Relaxed structures: GaAlO3

One point defect at a time was put into GaAlO3: O vacancy (next to 2 Al and 1 Ga); Ga vacancy; Al-on-Ga antisite. The perfect cell has 30 atoms. Its lattice was held, and the atoms relaxed.

A neutral O vacancy (next to 2 Al and 1 Ga) in GaAlO3 (C2/m), 30-atom cell, relaxed in PBE (VASP):
29
Lattice="-1.3567 3.0263 5.6029 -4.7822 1.5131 -5.6324 -6.1389 -4.5394 -0.0295" pbc="T T T"
O -5.258 -0.007 -4.216
Ga -9.43 -1.514 -3.905
O -7.483 -1.52 -3.246
O -9.606 -0.019 -2.449
O -3.469 1.529 -2.421
Ga -7.63 -3.022 -1.797
Ga -7.637 -0.004 -1.795
O -5.663 0.012 -1.472
Al -4.75 -1.51 -1.193
Al -10.969 -0.075 -1.23
Al -4.831 1.588 -1.2
O -7.934 -1.516 -0.595
O -1.767 0 -0.568
O -7.922 1.516 -0.599
O -4.343 -1.509 0.539
O -10.523 -0.021 0.498
O -4.363 1.531 0.52
Al -7.503 -1.506 1.123
Al -7.509 1.509 1.127
Al -1.362 -0.005 1.157
O -6.612 0.003 1.402
O -6.633 -3.024 1.462
Ga -4.65 0.013 1.743
Ga -4.65 3.015 1.763
O -8.825 -1.496 2.361
O -2.69 -0.012 2.386
O -4.777 1.515 3.177
Ga -2.699 1.512 3.85
O -7.017 -0.009 4.146

A neutral Ga vacancy in GaAlO3 (C2/m), 30-atom cell, spin-polarized, relaxed in PBE (VASP):
29
Lattice="-1.3567 3.0263 5.6029 -4.7822 1.5131 -5.6324 -6.1389 -4.5394 -0.0295" pbc="T T T"
O -5.191 0.014 -4.234
Ga -9.307 -1.547 -3.83
O -7.454 -1.322 -3.32
O -3.618 1.533 -2.575
O -9.584 0.013 -2.504
Ga -7.59 -0.028 -1.851
O -5.646 3.051 -1.471
O -5.659 -0.023 -1.428
Al -4.732 -1.511 -1.189
Al -10.831 -0.023 -1.223
Al -4.753 1.513 -1.202
O -7.883 1.505 -0.614
O -8.199 -1.272 -0.475
O -2.099 -0.22 -0.437
O -4.327 -1.498 0.539
O -10.333 -0.022 0.486
O -4.395 1.502 0.535
Al -7.487 1.542 1.119
O -6.583 -3.014 1.193
Al -7.557 -1.504 1.179
Al -1.358 -0.016 1.181
O -6.638 -0.001 1.53
Ga -4.613 0.016 1.758
Ga -4.59 3.035 1.804
O -2.657 0.013 2.417
O -2.72 2.832 2.366
O -4.816 1.476 3.165
Ga -2.829 1.544 3.82
O -6.95 -0.022 4.203

A neutral Al-on-Ga antisite in GaAlO3 (C2/m), 30-atom cell, relaxed in PBE (VASP):
30
Lattice="-1.3567 3.0263 5.6029 -4.7822 1.5131 -5.6324 -6.1389 -4.5394 -0.0295" pbc="T T T"
O -5.268 0.004 -4.207
Ga -9.429 -1.516 -3.883
O -7.466 -1.566 -3.207
O -9.589 0 -2.444
O -3.393 1.512 -2.389
Al -7.627 -3.025 -1.819
Ga -7.632 -0.012 -1.78
O -5.66 0.007 -1.456
O -5.666 3.018 -1.455
Al -4.791 -1.525 -1.185
Al -10.937 0.01 -1.219
Al -4.749 1.515 -1.179
O -7.915 -1.576 -0.624
O -1.771 0.062 -0.602
O -7.955 1.513 -0.592
O -4.326 -1.526 0.534
O -10.49 0.006 0.505
O -4.32 1.52 0.548
Al -7.518 -1.518 1.112
Al -1.377 0.009 1.133
Al -7.515 1.508 1.133
O -6.615 -3.025 1.42
O -6.607 -0.006 1.376
Ga -4.643 -0.003 1.733
Ga -4.648 3.032 1.744
O -8.824 -1.458 2.382
O -2.698 -0.002 2.388
O -4.809 1.515 3.186
Ga -2.852 1.524 3.844
O -7.076 0.002 4.12
